Relaxed structures: La2Ta2O9

In La2Ta2O9, every Ta atom was replaced by V or Nb. Each began in the structure of La2Ta2O9, and the atoms and the lattice relaxed within its symmetry.

La2Ta2O9 (C2/m), unstable to distortion according to a learned potential, relaxed in PBEsol (Quantum ESPRESSO):
{"group": "C2/m", "cell": {"a": 15.487, "b": 3.878, "c": 6.685, "beta": 108.29}, "sites": [["La", "4i", 0.1869, 0.5, 0.1766], ["O", "2c", 0, 0, 0.5], ["O", "4i", 0.0482, 0.5, 0.8289], ["O", "4i", 0.0753, 0, 0.144], ["O", "4i", 0.1755, 0, 0.9107], ["O", "4i", 0.2482, 0.5, 0.5351], ["Ta", "4i", 0.0417, 0, 0.8013]]}

La2Ta2O9 (C2/m), unstable to distortion according to a learned potential, relaxed in PBE (CP2K):
{"group": "C2/m", "cell": {"a": 15.626, "b": 3.893, "c": 6.742, "beta": 108.42}, "sites": [["La", "4i", 0.1866, 0.5, 0.1763], ["O", "2c", 0, 0, 0.5], ["O", "4i", 0.0465, 0.5, 0.8249], ["O", "4i", 0.0746, 0, 0.1441], ["O", "4i", 0.1731, 0, 0.9075], ["O", "4i", 0.2411, 0.5, 0.5369], ["Ta", "4i", 0.0405, 0, 0.7988]]}

La2V2O9 (C2/m), unstable to distortion according to a learned potential, relaxed in PBE (CP2K):
{"group": "C2/m", "cell": {"a": 15.138, "b": 3.752, "c": 6.589, "beta": 108.38}, "sites": [["La", "4i", 0.1803, 0.5, 0.1713], ["O", "2c", 0, 0, 0.5], ["O", "4i", 0.0417, 0.5, 0.8072], ["O", "4i", 0.0708, 0, 0.1524], ["O", "4i", 0.1671, 0, 0.9002], ["O", "4i", 0.2408, 0.5, 0.5387], ["V", "4i", 0.0377, 0, 0.7865]]}

La2Nb2O9 (C2/m), unstable to distortion according to a learned potential, relaxed in PBE (CP2K):
{"group": "C2/m", "cell": {"a": 15.572, "b": 3.909, "c": 6.818, "beta": 108.75}, "sites": [["La", "4i", 0.1866, 0.5, 0.1772], ["Nb", "4i", 0.0402, 0, 0.7974], ["O", "2c", 0, 0, 0.5], ["O", "4i", 0.047, 0.5, 0.8292], ["O", "4i", 0.0752, 0, 0.1469], ["O", "4i", 0.1741, 0, 0.913], ["O", "4i", 0.2407, 0.5, 0.5353]]}

La2V2O9 (C2/m), held on the lattice of La2Ta2O9, relaxed in PBEsol (Quantum ESPRESSO):
{"group": "C2/m", "cell": {"a": 15.487, "b": 3.878, "c": 6.685, "beta": 108.29}, "sites": [["La", "4i", 0.1797, 0.5, 0.1678], ["O", "2c", 0, 0, 0.5], ["O", "4i", 0.0467, 0.5, 0.8118], ["O", "4i", 0.0661, 0, 0.1698], ["O", "4i", 0.1651, 0, 0.9191], ["O", "4i", 0.2417, 0.5, 0.5324], ["V", "4i", 0.0371, 0, 0.7811]]}

La2V2O9 (C2/m), held on the lattice of La2Ta2O9, relaxed in PBE (CP2K):
{"group": "C2/m", "cell": {"a": 15.627, "b": 3.894, "c": 6.743, "beta": 108.44}, "sites": [["La", "4i", 0.1815, 0.5, 0.168], ["O", "2c", 0, 0, 0.5], ["O", "4i", 0.048, 0.5, 0.811], ["O", "4i", 0.0654, 0, 0.1752], ["O", "4i", 0.1661, 0, 0.9231], ["O", "4i", 0.2412, 0.5, 0.5334], ["V", "4i", 0.0369, 0, 0.7787]]}
